Relaxed structures: Ca5MnSe6

In Ca5MnSe6, one Se atom in 18 (site 2 of 2) was replaced by As, Br or Sb. All runs used one cell of 36 atoms, in which the atoms and the lattice relaxed.

Ca5MnSe6 (C2/m), spin-polarized, relaxed in r2SCAN0:
{"group": "C2/m", "cell": {"a": 7.173, "b": 12.435, "c": 7.171, "beta": 109.43}, "sites": [["Ca", "2a", 0, 0, 0], ["Ca", "4g", 0, 0.3325, 0], ["Ca", "4h", 0, 0.1664, 0.5], ["Mn", "2d", 0, 0.5, 0.5], ["Se", "4i", 0.2411, 0.5, 0.2577], ["Se", "8j", 0.2429, 0.3385, 0.744]]}

As substituting for Se (site 2 of 2) in Ca5MnSe6 (C2/m), 1 in 18, spin-polarized, relaxed in r2SCAN:
36
Lattice="1.1804 -6.1945 6.7482 1.2044 6.2231 6.7703 -9.5633 -0.0064 6.7694" pbc="T T T"
Ca -1.192 2.069 3.385
Se -3.632 -1.989 5.024
Se -7.079 0 5.025
Se 0.129 -0.002 4.993
Se -3.629 2.003 5.038
Ca -2.4 -4.123 6.755
Ca -2.393 0.003 6.767
Ca -2.388 4.142 6.766
Ca 1.204 6.221 6.77
Se -8.328 -1.995 8.5
Se -1.163 -1.993 8.488
Se -4.905 0.019 8.518
Se -1.161 2.014 8.488
Se -1.272 6.218 8.524
Se -8.292 1.945 8.551
Mn -3.607 -6.182 10.121
Ca -3.599 -2.042 10.133
Ca -3.58 2.081 10.149
Ca 0.004 4.148 10.147
Mn -7.137 -0.06 10.201
Mn 0.003 0.026 10.159
As -6.081 -1.894 11.708
Se 1.152 -1.991 11.791
Se -2.285 0.025 11.765
Se -6.021 2.005 11.788
Se 1.144 2.015 11.794
Ca -4.809 -4.094 13.509
Ca -8.37 -2.083 13.535
Ca -4.789 0.021 13.521
Ca -8.364 2.083 13.54
Ca -4.773 4.137 13.535
Se -3.563 -1.984 15.248
Se -7.286 0.012 15.294
Se -3.54 2.015 15.252
Ca -5.988 -2.043 16.904
Ca -5.983 2.089 16.906

As substituting for Se (site 2 of 2) in Ca5MnSe6 (C2/m), 1 in 18, spin-polarized, relaxed in PBEsol:
36
Lattice="1.1615 -6.1086 6.6517 1.1888 6.1497 6.6847 -9.4441 -0.0031 6.6815" pbc="T T T"
Ca -1.175 2.037 3.344
Se -3.595 -1.946 4.945
Se 0.15 0 4.916
Se -6.977 0.005 4.953
Se -3.589 1.971 4.961
Ca -2.373 -4.056 6.66
Ca -2.368 0.01 6.678
Ca -2.359 4.084 6.679
Se -8.223 -1.96 8.395
Se -1.142 -1.949 8.382
Se -4.878 0.034 8.416
Se -1.141 1.98 8.389
Se -1.27 6.144 8.419
Se -8.16 1.878 8.481
Mn -3.568 -6.094 9.979
Ca -3.56 -2.001 9.994
Mn 0 0.029 10.023
Ca -3.543 2.062 10.015
Ca 0.003 4.105 10.014
Mn -7.04 -0.071 10.087
As -6.029 -1.826 11.52
Se 1.124 -1.941 11.616
Se -2.247 0.035 11.602
Se -5.953 1.986 11.628
Se 1.125 1.99 11.631
Ca -4.765 -3.997 13.302
Ca -4.734 0.035 13.337
Ca -8.265 -2.058 13.352
Ca -8.26 2.076 13.362
Ca -4.718 4.089 13.36
Ca -8.252 6.14 13.368
Se -3.515 -1.929 15.051
Se -7.211 0.018 15.093
Se -3.491 1.992 15.063
Ca -5.914 -2.003 16.68
Ca -5.912 2.073 16.68

Br substituting for Se (site 2 of 2) in Ca5MnSe6 (C2/m), 1 in 18, spin-polarized, relaxed in r2SCAN:
36
Lattice="1.2138 -6.2317 6.7726 1.1963 6.2052 6.7514 -9.5487 0.0019 6.7516" pbc="T T T"
Mn -4.754 -0.023 3.393
Ca -1.202 2.066 3.38
Se -3.612 -2.012 5.036
Se 0.133 -0.004 4.986
Se -3.624 2.001 5.032
Ca -2.373 -4.147 6.766
Ca 1.125 -2.082 6.777
Ca -2.374 -0.006 6.754
Ca -5.899 1.979 6.833
Ca 1.202 2.087 6.753
Ca -2.375 4.119 6.765
Se -4.722 -4.192 8.534
Se -8.287 -1.986 8.523
Se -1.141 -2.013 8.492
Se -1.139 1.979 8.494
Se -4.871 -0.054 8.565
Mn -7.313 0.236 9.936
Ca -3.477 -2.092 10.12
Ca -3.562 2.054 10.146
Ca -7.153 4.144 10.136
Ca 0.003 4.131 10.128
Mn 0.019 -0.01 10.153
Se -5.861 -6.217 11.789
Se 1.174 -2.025 11.781
Se -2.307 -0.028 11.798
Se -6.009 1.95 11.762
Se 1.184 1.994 11.781
Br -5.93 -2.12 11.867
Ca 2.397 -0.037 13.516
Ca -4.773 4.107 13.504
Ca -4.705 0.04 13.579
Se -7.139 -4.151 15.182
Se -3.529 -2.043 15.248
Se -7.217 -0.039 15.211
Se -0.066 -0.023 15.269
Ca -5.998 1.973 16.843

Br substituting for Se (site 2 of 2) in Ca5MnSe6 (C2/m), 1 in 18, spin-polarized, relaxed in PBEsol:
36
Lattice="1.1998 -6.1567 6.6905 1.1798 6.1283 6.668 -9.4317 0.0031 6.6697" pbc="T T T"
Ca -1.186 2.038 3.338
Mn -4.694 -0.022 3.351
Se 0.142 0 4.918
Se -3.573 -1.979 4.967
Se -6.978 0.013 4.953
Se -3.586 1.963 4.961
Ca -2.342 -4.089 6.686
Ca 1.112 -2.061 6.685
Ca -2.345 -0.007 6.673
Ca 1.187 2.07 6.672
Ca -2.347 4.059 6.682
Ca 1.167 6.117 6.663
Ca -5.828 1.96 6.754
Se -4.657 -4.152 8.44
Se -1.12 -1.978 8.398
Se -8.176 -1.947 8.433
Se -1.119 1.944 8.4
Se -4.678 4.145 8.383
Se -4.824 -0.057 8.468
Mn -7.235 0.25 9.8
Ca -3.435 -2.067 10.002
Mn 0.023 -0.011 10.03
Ca -3.517 2.024 10.022
Ca -7.066 4.092 10.013
Ca 0.001 4.083 10.004
Se 1.153 -1.992 11.628
Se -5.944 1.911 11.607
Se 1.16 1.958 11.628
Br -5.858 -2.092 11.717
Se -2.266 -0.029 11.653
Ca -4.716 4.047 13.337
Ca -4.649 0.033 13.412
Se -7.055 -4.097 14.996
Se -7.14 -0.039 15.029
Se -0.078 -0.025 15.086
Ca -5.924 1.947 16.642

Br substituting for Se (site 2 of 2) in Ca5MnSe6 (C2/m), 1 in 18, spin-polarized, relaxed in r2SCAN0:
36
Lattice="1.2143 -6.23 6.7704 1.1997 6.207 6.7518 -9.5419 0.0011 6.7468" pbc="T T T"
Mn -4.753 -0.021 3.389
Ca -1.199 2.07 3.381
Se -3.607 -2.014 5.036
Se 0.133 -0.006 4.987
Se -3.618 2.006 5.034
Ca -2.372 -4.141 6.761
Ca 1.127 -2.081 6.777
Ca -2.372 -0.006 6.752
Ca -5.892 1.985 6.83
Ca 1.203 2.085 6.752
Ca -2.373 4.118 6.761
Se -1.255 -6.225 8.511
Se -4.719 -4.188 8.529
Se -8.283 -1.992 8.513
Se -1.14 -2.015 8.488
Se -1.137 1.984 8.49
Se -4.862 -0.053 8.562
Mn -7.291 0.217 9.946
Ca -3.473 -2.091 10.116
Mn 0.016 -0.013 10.148
Ca -3.557 2.057 10.142
Ca -7.146 4.145 10.13
Ca 0.008 4.132 10.129
Se -5.861 -6.214 11.787
Se 1.181 -2.024 11.782
Se -2.306 -0.026 11.796
Se -5.998 1.955 11.762
Se 1.192 2 11.783
Br -5.929 -2.111 11.855
Ca 2.4 -0.033 13.514
Ca -4.76 4.109 13.504
Ca -4.698 0.043 13.574
Se -7.129 -4.151 15.176
Se -3.525 -2.042 15.239
Se -7.206 -0.039 15.202
Ca -5.988 1.978 16.835

Br substituting for Se (site 2 of 2) in Ca5MnSe6 (C2/m), 1 in 18, spin-polarized, relaxed in HSE06:
36
Lattice="1.2171 -6.241 6.7828 1.2009 6.2163 6.7629 -9.5586 0.0017 6.7587" pbc="T T T"
Mn -4.761 -0.024 3.396
Ca -1.201 2.07 3.387
Se -3.614 -2.016 5.045
Se 0.137 -0.006 4.992
Se -3.627 2.005 5.04
Ca -2.376 -4.152 6.774
Ca 1.125 -2.083 6.788
Ca -2.376 -0.003 6.763
Ca -5.9 1.982 6.846
Ca 1.204 2.09 6.761
Ca -2.376 4.123 6.775
Se -1.261 -6.236 8.529
Se -4.725 -4.196 8.546
Se -8.296 -1.99 8.531
Se -1.14 -2.015 8.504
Se -1.136 1.982 8.508
Se -4.875 -0.056 8.581
Mn -7.309 0.234 9.955
Ca -3.476 -2.096 10.134
Ca -7.157 4.149 10.149
Ca 0.006 4.139 10.144
Mn 0.017 -0.009 10.166
Ca -3.564 2.06 10.159
Se -5.866 -6.225 11.805
Se 1.18 -2.025 11.799
Se -2.306 -0.028 11.815
Se -6.011 1.954 11.78
Se 1.191 2 11.801
Br -5.934 -2.122 11.884
Ca 2.404 -0.036 13.537
Ca -4.772 4.115 13.525
Ca -4.704 0.045 13.6
Se -7.144 -4.156 15.199
Se -7.222 -0.04 15.23
Se -3.529 -2.044 15.269
Ca -6.001 1.975 16.863

Sb substituting for Se (site 2 of 2) in Ca5MnSe6 (C2/m), 1 in 18, spin-polarized, relaxed in r2SCAN:
36
Lattice="1.1814 -6.2132 6.7787 1.2116 6.2493 6.8068 -9.6134 -0.008 6.806" pbc="T T T"
Mn -4.804 -0.003 3.404
Ca -1.205 2.068 3.41
Se 0.108 0.003 5.017
Se -3.65 -1.999 5.053
Se -7.116 -0.007 5.051
Se -3.638 2.007 5.067
Ca -2.416 -4.143 6.784
Ca 1.123 -2.088 6.843
Ca -2.406 0.01 6.795
Ca -5.988 2.068 6.829
Ca 1.2 2.094 6.795
Ca -2.395 4.155 6.809
Se -4.754 -4.205 8.539
Se -8.386 -2.009 8.524
Se -1.178 -2.005 8.525
Se -1.166 2.021 8.533
Se -4.909 0.018 8.558
Se -8.355 1.968 8.581
Se -4.752 4.226 8.567
Se -1.275 6.242 8.568
Ca -3.537 -2.047 10.154
Mn -7.255 0.06 10.156
Mn 0.01 0.057 10.24
Ca -3.594 2.086 10.21
Ca -7.2 4.162 10.214
Ca 0.003 4.167 10.194
Se 1.15 -1.997 11.841
Sb -6.114 -1.901 11.773
Se -2.279 0.032 11.828
Se -6.051 2.015 11.853
Se 1.136 2.023 11.853
Ca 2.388 0.025 13.573
Ca -4.799 4.163 13.61
Ca -4.758 0.075 13.654
Se -7.35 -0.002 15.371
Ca -6.058 2.033 16.948

Sb substituting for Se (site 2 of 2) in Ca5MnSe6 (C2/m), 1 in 18, spin-polarized, relaxed in PBEsol:
36
Lattice="1.1618 -6.1297 6.678 1.1921 6.1763 6.7154 -9.4924 -0.003 6.7161" pbc="T T T"
Ca -1.189 2.037 3.365
Se 0.127 0.006 4.937
Se -3.612 -1.957 4.974
Se -7.012 -0.007 4.978
Se -3.6 1.974 4.987
Ca -2.389 -4.077 6.688
Ca 1.107 -2.071 6.742
Ca -2.382 0.016 6.702
Ca 1.181 2.083 6.701
Ca -2.369 4.098 6.716
Se -4.689 -4.153 8.435
Se -8.272 -1.969 8.426
Se -1.158 -1.959 8.415
Se -1.149 1.988 8.428
Se -4.885 0.031 8.455
Se -8.231 1.918 8.492
Se -4.69 4.194 8.458
Se -1.276 6.168 8.457
Mn -3.585 -6.13 10.033
Ca -3.496 -2.008 10.013
Mn -7.153 0.054 10.038
Mn 0.004 0.06 10.095
Ca -3.558 2.068 10.07
Ca -7.11 4.116 10.079
Ca -0.002 4.124 10.056
Sb -6.063 -1.832 11.574
Se 1.12 -1.95 11.66
Se -2.247 0.042 11.659
Se -5.986 1.994 11.685
Se 1.113 1.996 11.68
Ca -4.766 -4.055 13.393
Ca -4.745 4.114 13.428
Ca -8.301 6.157 13.423
Ca -4.706 0.089 13.462
Se -7.276 0.002 15.157
Ca -5.987 2.01 16.716
